Relaxed structures: ZnHfO3

In ZnHfO3, a fraction x of the Zn atoms was replaced by Mg. Every composition used one cell of 10 atoms with 2 of these sites, and the atoms and the lattice relaxed.

MgZnHf2O6 (R3), relaxed in PBE (VASP):
{"group": "R3", "cell": {"a": 5.31, "c": 14.392}, "sites": [["Hf", "3a", 0, 0, 0.0017], ["Hf", "3a", 0, 0, 0.4956], ["Mg", "3a", 0, 0, 0.7058], ["O", "9b", 0.0119, 0.6964, 0.0952], ["O", "9b", 0.016, 0.3079, 0.5983], ["Zn", "3a", 0, 0, 0.2216]]}
